Relaxed structures: Ni4Si3Ge

Biaxial strain was applied to Ni4Si3Ge in the (010) plane. Positive strain is tensile. Indices refer to the conventional cell of the ordered crystal (Pm). The atoms and the rest of the lattice relaxed, so that the only stress is the imposed one.

Ni4Si3Ge (Pm), relaxed in r2SCAN (GPAW):
{"group": "Pm", "cell": {"a": 5.189, "b": 3.355, "c": 5.654, "beta": 90.03}, "sites": [["Ge", "1a", 0.8175, 0, 0.4155], ["Ni", "1a", 0.4895, 0, 0.6954], ["Ni", "1a", 0.9954, 0, 0.8133], ["Ni", "1b", 0.013, 0.5, 0.183], ["Ni", "1b", 0.4985, 0.5, 0.3066], ["Si", "1a", 0.3195, 0, 0.0805], ["Si", "1b", 0.1848, 0.5, 0.5862], ["Si", "1b", 0.6819, 0.5, 0.9194]]}

Ni4Si3Ge (Pm), relaxed in PBE (CP2K):
{"group": "Pm", "cell": {"a": 5.254, "b": 3.391, "c": 5.697, "beta": 90.0}, "sites": [["Ge", "1a", 0.1833, 0, 0.5863], ["Ni", "1a", 0.0048, 0, 0.1855], ["Ni", "1a", 0.5114, 0, 0.3043], ["Ni", "1b", 0.5032, 0.5, 0.6936], ["Ni", "1b", 0.9853, 0.5, 0.819], ["Si", "1a", 0.6811, 0, 0.9184], ["Si", "1b", 0.3172, 0.5, 0.0818], ["Si", "1b", 0.8137, 0.5, 0.411]]}

Ni4Si3Ge (Pm), -1.2% biaxial strain in the (010) plane, relaxed in PBEsol (VASP):
{"group": "Pm", "cell": {"a": 5.118, "b": 3.414, "c": 5.518, "beta": 90.07}, "sites": [["Ge", "1a", 0.8193, 0, 0.4079], ["Ni", "1a", 0.4866, 0, 0.6926], ["Ni", "1a", 0.992, 0, 0.8159], ["Ni", "1b", 0.0162, 0.5, 0.18], ["Ni", "1b", 0.5013, 0.5, 0.31], ["Si", "1a", 0.3212, 0, 0.0875], ["Si", "1b", 0.1831, 0.5, 0.594], ["Si", "1b", 0.6803, 0.5, 0.9122]]}

Ni4Si3Ge (Pm), -1.2% biaxial strain in the (010) plane, relaxed in PBE (CP2K):
{"group": "Pm", "cell": {"a": 5.191, "b": 3.446, "c": 5.628, "beta": 90.0}, "sites": [["Ge", "1a", 0.182, 0, 0.5903], ["Ni", "1a", 0.0063, 0, 0.185], ["Ni", "1a", 0.5123, 0, 0.3049], ["Ni", "1b", 0.5015, 0.5, 0.6928], ["Ni", "1b", 0.9847, 0.5, 0.8197], ["Si", "1a", 0.6801, 0, 0.9145], ["Si", "1b", 0.3185, 0.5, 0.0858], ["Si", "1b", 0.8146, 0.5, 0.407]]}

Ni4Si3Ge (Pm), -2.4% biaxial strain in the (010) plane, relaxed in PBEsol (VASP):
{"group": "Pm", "cell": {"a": 5.056, "b": 3.465, "c": 5.45, "beta": 90.07}, "sites": [["Ge", "1a", 0.8208, 0, 0.4035], ["Ni", "1a", 0.4855, 0, 0.6919], ["Ni", "1a", 0.9905, 0, 0.8165], ["Ni", "1b", 0.0171, 0.5, 0.1792], ["Ni", "1b", 0.503, 0.5, 0.3109], ["Si", "1a", 0.3224, 0, 0.0918], ["Si", "1b", 0.182, 0.5, 0.5985], ["Si", "1b", 0.6787, 0.5, 0.9076]]}

Ni4Si3Ge (Pm), -2.4% biaxial strain in the (010) plane, relaxed in PBE (CP2K):
{"group": "Pm", "cell": {"a": 5.128, "b": 3.496, "c": 5.56, "beta": 90.0}, "sites": [["Ge", "1a", 0.1806, 0, 0.5945], ["Ni", "1a", 0.0079, 0, 0.1846], ["Ni", "1a", 0.5133, 0, 0.3055], ["Ni", "1b", 0.4999, 0.5, 0.692], ["Ni", "1b", 0.9838, 0.5, 0.8204], ["Si", "1a", 0.679, 0, 0.9105], ["Si", "1b", 0.3199, 0.5, 0.09], ["Si", "1b", 0.8155, 0.5, 0.4026]]}

Ni4Si3Ge (Pm), -3.6% biaxial strain in the (010) plane, relaxed in PBEsol (VASP):
{"group": "Pm", "cell": {"a": 4.994, "b": 3.518, "c": 5.383, "beta": 90.07}, "sites": [["Ge", "1a", 0.8224, 0, 0.3987], ["Ni", "1a", 0.4842, 0, 0.6913], ["Ni", "1a", 0.9887, 0, 0.817], ["Ni", "1b", 0.0183, 0.5, 0.1786], ["Ni", "1b", 0.5048, 0.5, 0.3117], ["Si", "1a", 0.3238, 0, 0.0964], ["Si", "1b", 0.1807, 0.5, 0.6034], ["Si", "1b", 0.6771, 0.5, 0.9028]]}

Ni4Si3Ge (Pm), -3.6% biaxial strain in the (010) plane, relaxed in r2SCAN (GPAW):
{"group": "Pm", "cell": {"a": 5.002, "b": 3.508, "c": 5.449, "beta": 90.03}, "sites": [["Ge", "1a", 0.8214, 0, 0.4028], ["Ni", "1a", 0.4864, 0, 0.6935], ["Ni", "1a", 0.9909, 0, 0.8149], ["Ni", "1b", 0.0154, 0.5, 0.1814], ["Ni", "1b", 0.5031, 0.5, 0.309], ["Si", "1a", 0.3229, 0, 0.0926], ["Si", "1b", 0.1819, 0.5, 0.5992], ["Si", "1b", 0.678, 0.5, 0.9066]]}

Ni4Si3Ge (Pm), -3.6% biaxial strain in the (010) plane, relaxed in PBE (CP2K):
{"group": "Pm", "cell": {"a": 5.065, "b": 3.548, "c": 5.491, "beta": 90.0}, "sites": [["Ge", "1a", 0.1792, 0, 0.599], ["Ni", "1a", 0.0095, 0, 0.1841], ["Ni", "1a", 0.5145, 0, 0.306], ["Ni", "1b", 0.4983, 0.5, 0.6911], ["Ni", "1b", 0.9828, 0.5, 0.8209], ["Si", "1a", 0.6777, 0, 0.9063], ["Si", "1b", 0.3214, 0.5, 0.0946], ["Si", "1b", 0.8167, 0.5, 0.398]]}

Ni4Si3Ge (Pm), -3.6% biaxial strain in the (010) plane, other dimensions held, relaxed in PBEsol (VASP):
{"group": "Pm", "cell": {"a": 4.994, "b": 3.359, "c": 5.383, "beta": 90.07}, "sites": [["Ge", "1a", 0.8232, 0, 0.4056], ["Ni", "1a", 0.4842, 0, 0.6891], ["Ni", "1a", 0.9888, 0, 0.8185], ["Ni", "1b", 0.0186, 0.5, 0.1773], ["Ni", "1b", 0.5044, 0.5, 0.3136], ["Si", "1a", 0.3249, 0, 0.0898], ["Si", "1b", 0.1794, 0.5, 0.5964], ["Si", "1b", 0.6765, 0.5, 0.9097]]}

Ni4Si3Ge (Pm), -3.6% biaxial strain in the (010) plane, other dimensions held, relaxed in PBE (CP2K):
{"group": "Pm", "cell": {"a": 5.065, "b": 3.392, "c": 5.491, "beta": 90.0}, "sites": [["Ge", "1a", 0.1781, 0, 0.5926], ["Ni", "1a", 0.0096, 0, 0.1826], ["Ni", "1a", 0.5146, 0, 0.3086], ["Ni", "1b", 0.4984, 0.5, 0.6888], ["Ni", "1b", 0.9822, 0.5, 0.8221], ["Si", "1a", 0.6762, 0, 0.9125], ["Si", "1b", 0.3223, 0.5, 0.0881], ["Si", "1b", 0.8185, 0.5, 0.4047]]}
